Relaxed structures: Cs2SnCl6

Films of Cs2SnCl6 with (111) faces were cut to different thicknesses. Each has the bulk's composition, and bare surfaces. The in-plane lattice was held at the bulk's, and all atoms relaxed.

The (111) surface of Cs2SnCl6 (Fm-3m), 6.0 Å film, relaxed in PBEsol (Quantum ESPRESSO):
9
Lattice="7.3133 0 0 -3.6566 6.3335 0 0 0 15.9869" pbc="T T F"
Cl 3.657 0.101 6.586
Cl 1.916 3.116 6.586
Cl 5.397 3.116 6.586
Cs 0 0 6.66
Sn 3.657 2.111 7.993
Cs 0 4.222 9.327
Cl 1.916 1.106 9.401
Cl 5.397 1.106 9.401
Cl 3.657 4.121 9.401

The (111) surface of Cs2SnCl6 (Fm-3m), 11.9 Å film, relaxed in PBEsol (Quantum ESPRESSO):
18
Lattice="7.3133 0 0 -3.6566 6.3335 0 0 0 21.9608" pbc="T T F"
Cl 3.657 0.09 6.579
Cl 1.906 3.122 6.579
Cl 5.407 3.122 6.579
Cs 0 0 6.674
Sn 3.657 2.111 7.95
Cl 1.933 1.116 9.401
Cl 5.381 1.116 9.401
Cl 3.657 4.102 9.401
Cs 0 4.222 9.496
Cs 3.657 2.111 12.464
Cl 0 2.232 12.56
Cl -1.724 5.218 12.56
Cl 1.724 5.218 12.56
Sn 0 4.222 14.011
Cs 0 0 15.286
Cl -1.75 3.212 15.381
Cl 1.75 3.212 15.381
Cl 0 6.243 15.381

The (111) surface of Cs2SnCl6 (Fm-3m), 17.9 Å film, relaxed in PBEsol (Quantum ESPRESSO):
27
Lattice="7.3133 0 0 -3.6566 6.3335 0 0 0 27.9347" pbc="T T F"
Cl 3.657 0.09 6.581
Cl 1.907 3.121 6.581
Cl 5.407 3.121 6.581
Cs 0 0 6.675
Sn 3.657 2.111 7.953
Cl 1.933 1.116 9.403
Cl 5.38 1.116 9.403
Cl 3.657 4.102 9.403
Cs 0 4.222 9.491
Cs 3.657 2.111 12.468
Cl 0 2.221 12.553
Cl -1.733 5.223 12.553
Cl 1.733 5.223 12.553
Sn 0 4.222 13.967
Cl -1.733 3.222 15.382
Cl 1.733 3.222 15.382
Cl 0 6.224 15.382
Cs 0 0 15.467
Cs 0 4.222 18.444
Cl 1.724 0.995 18.532
Cl 5.589 0.995 18.532
Cl 3.657 4.343 18.532
Sn 0 0 19.982
Cs 3.657 2.111 21.259
Cl 0 2.021 21.354
Cl -1.907 5.323 21.354
Cl 1.907 5.323 21.354
